Relaxed structures: Mn3FeSi4

One point defect at a time was put into Mn3FeSi4: Si vacancy (next to 1 Fe, 6 Mn and 6 Si); Fe-on-Si antisite (next to 1 Fe, 6 Mn and 6 Si); Fe vacancy. The perfect cell has 32 atoms. Its lattice was held, and the atoms relaxed.

Mn3FeSi4 (R3), spin-polarized, relaxed in r2SCAN:
{"group": "R3", "cell": {"a": 6.42, "c": 7.796}, "sites": [["Fe", "3a", 0, 0, 0.5164], ["Mn", "9b", 0.0198, 0.7621, 0.0001], ["Si", "3a", 0, 0, 0.2278], ["Si", "9b", 0.1058, 0.3983, 0.4298]]}

A neutral Si vacancy (next to 1 Fe, 6 Mn and 6 Si) in Mn3FeSi4 (R3), 32-atom cell, spin-polarized, relaxed in r2SCAN:
{"group": "R3", "cell": {"a": 12.841, "c": 7.796}, "sites": [["Fe", "3a", 0, 0, 0.5089], ["Fe", "9b", 0.1655, 0.3334, 0.85], ["Mn", "9b", 0.0475, 0.7027, 0.3335], ["Mn", "9b", 0.0493, 0.201, 0.3338], ["Mn", "9b", 0.1318, 0.0125, 0.0024], ["Mn", "9b", 0.1588, 0.4531, 0.3341], ["Si", "9b", 0.002, 0.5007, 0.2272], ["Si", "9b", 0.0186, 0.384, 0.7647], ["Si", "9b", 0.0214, 0.8862, 0.7646], ["Si", "9b", 0.0319, 0.8138, 0.0991], ["Si", "9b", 0.1874, 0.7203, 0.0909]]}

A neutral Si vacancy (next to 1 Fe, 6 Mn and 6 Si) in Mn3FeSi4 (R3), 32-atom cell, spin-polarized, relaxed in PBEsol:
{"group": "R3", "cell": {"a": 12.608, "c": 7.689}, "sites": [["Fe", "3a", 0, 0, 0.4846], ["Fe", "9b", 0.0003, 0.499, 0.4821], ["Mn", "9b", 0.0077, 0.6285, 0.9993], ["Mn", "9b", 0.0092, 0.121, 0.9977], ["Mn", "9b", 0.038, 0.214, 0.3322], ["Mn", "9b", 0.1764, 0.4611, 0.332], ["Si", "9b", 0.0019, 0.5014, 0.7727], ["Si", "9b", 0.0511, 0.8562, 0.574], ["Si", "9b", 0.0537, 0.3554, 0.572], ["Si", "9b", 0.1366, 0.1151, 0.2394], ["Si", "9b", 0.1471, 0.6965, 0.567]]}

A neutral Fe-on-Si antisite (next to 1 Fe, 6 Mn and 6 Si) in Mn3FeSi4 (R3), 32-atom cell, spin-polarized, relaxed in r2SCAN:
{"group": "R3", "cell": {"a": 12.841, "c": 7.796}, "sites": [["Fe", "3a", 0, 0, 0.2339], ["Fe", "3a", 0, 0, 0.5323], ["Fe", "9b", 0.1665, 0.3334, 0.8487], ["Mn", "9b", 0.0449, 0.7019, 0.3331], ["Mn", "9b", 0.049, 0.2085, 0.3363], ["Mn", "9b", 0.133, 0.013, 0.9941], ["Mn", "9b", 0.157, 0.4529, 0.3307], ["Si", "9b", 0.0005, 0.5014, 0.2262], ["Si", "9b", 0.0204, 0.8841, 0.7648], ["Si", "9b", 0.0208, 0.3866, 0.7637], ["Si", "9b", 0.033, 0.8188, 0.103], ["Si", "9b", 0.1909, 0.7172, 0.089]]}

A neutral Fe-on-Si antisite (next to 1 Fe, 6 Mn and 6 Si) in Mn3FeSi4 (R3), 32-atom cell, spin-polarized, relaxed in PBEsol (doubtful):
{"group": "R3", "cell": {"a": 12.608, "c": 7.689}, "sites": [["Fe", "3a", 0, 0, 0.468], ["Fe", "3a", 0, 0, 0.7675], ["Fe", "9b", 0.1664, 0.3348, 0.818], ["Mn", "9b", 0.0084, 0.127, 0.9974], ["Mn", "9b", 0.0086, 0.6296, 0.0007], ["Mn", "9b", 0.0399, 0.213, 0.3339], ["Mn", "9b", 0.1803, 0.4674, 0.3371], ["Si", "9b", 0.0504, 0.8549, 0.5733], ["Si", "9b", 0.0514, 0.3533, 0.5718], ["Si", "9b", 0.1371, 0.1158, 0.2333], ["Si", "9b", 0.1464, 0.6949, 0.5678], ["Si", "9b", 0.1663, 0.3347, 0.1099]]}

A neutral Fe vacancy in Mn3FeSi4 (R3), 32-atom cell, spin-polarized, relaxed in r2SCAN:
{"group": "R3", "cell": {"a": 12.841, "c": 7.796}, "sites": [["Fe", "9b", 0.1663, 0.8313, 0.8477], ["Mn", "9b", 0.0452, 0.2045, 0.3339], ["Mn", "9b", 0.0461, 0.7035, 0.3328], ["Mn", "9b", 0.1288, 0.0127, 0.001], ["Mn", "9b", 0.1572, 0.4516, 0.3335], ["Si", "3a", 0, 0, 0.2523], ["Si", "9b", 0.0043, 0.503, 0.2252], ["Si", "9b", 0.0212, 0.3875, 0.7622], ["Si", "9b", 0.0213, 0.8853, 0.763], ["Si", "9b", 0.0367, 0.8146, 0.0961], ["Si", "9b", 0.1864, 0.1402, 0.4264]]}

A neutral Fe vacancy in Mn3FeSi4 (R3), 32-atom cell, spin-polarized, relaxed in PBEsol:
{"group": "R3", "cell": {"a": 12.608, "c": 7.689}, "sites": [["Fe", "9b", 0.0005, 0.5004, 0.4833], ["Mn", "9b", 0.0067, 0.6271, 0.0003], ["Mn", "9b", 0.0085, 0.1258, 0.9986], ["Mn", "9b", 0.0388, 0.2139, 0.3304], ["Mn", "9b", 0.1749, 0.4617, 0.3381], ["Si", "3a", 0, 0, 0.7519], ["Si", "9b", 0.0481, 0.86, 0.5702], ["Si", "9b", 0.0516, 0.3536, 0.5713], ["Si", "9b", 0.1363, 0.1149, 0.2384], ["Si", "9b", 0.1453, 0.6982, 0.5722], ["Si", "9b", 0.1678, 0.3362, 0.1073]]}
